MgGe2ZrO5 (P3m1)

MgGe2ZrO5 was modelled from MgGe2HfO5 (P3m1; itself made from Ge2Sb2Te5 by substitution) by replacing Hf by Zr.

We optimised the atoms and lattice with plane-wave r2SCAN+rVV10 in our DFT code, keeping the symmetry. We then ran the hybrid PBE0@PBE (GPAW) on the result. For comparison we relaxed it with rVV10 (our DFT code).

Computing times, on virtual CPUs of a shared Intel Xeon (Granite Rapids) server
Method | k-points | One run
r2SCAN+rVV10 (our DFT code) | 11×11×2 | 94 s on 1 CPU
r2SCAN+rVV10 (VASP) | 11×11×2 | not given
rVV10 (our DFT code) | 11×11×2 | 61 s on 1 CPU
rSCAN (VASP) | 11×11×2 | not given
PBE0@PBE (GPAW) | 6×6×1 | not given
One run is the wall time to compute the 9-atom cell from scratch, at fixed geometry with those k-points, plus any analysis of its bands, orbitals and charges, which differs between methods.

The crystal is trigonal (P3m1). Its primitive cell in extended XYZ format, in Å:
9
Lattice="3.2059 0 0 -1.603 2.7764 0 0 0 15.2703" pbc="T T T"
O 0 0 14.81
O 1.603 0.925 10.93
O 0 1.851 3.374
O 0 1.851 8.968
O 1.603 0.925 6.007
Mg 0 0 5.9
Ge 0 1.851 13.935
Ge 1.603 0.925 2.504
Zr 0 0 9.924

Mg has 3 O at 1.85 Å; Zr has 6 O at 2.08 to 2.11 Å; Ge has 3 O at 2.05 Å.

Property | Method and value
Band gap (eV) | r2SCAN+rVV10 gives 1.30, PBE0@PBE gives 3.07, rVV10 gives 0.85
Formation energy (eV/atom) | r2SCAN+rVV10 gives −2.062, rVV10 gives −2.097
Volume per atom (Å³) | r2SCAN+rVV10 gives 15.10, rVV10 gives 15.39
Harmonic-mean electron mass (m_e) | r2SCAN+rVV10 gives 0.675
Harmonic-mean hole mass (m_e) | r2SCAN+rVV10 gives 4.15, rVV10 gives 4.32

In r2SCAN+rVV10 the gap is indirect; the valence edge is mainly O p.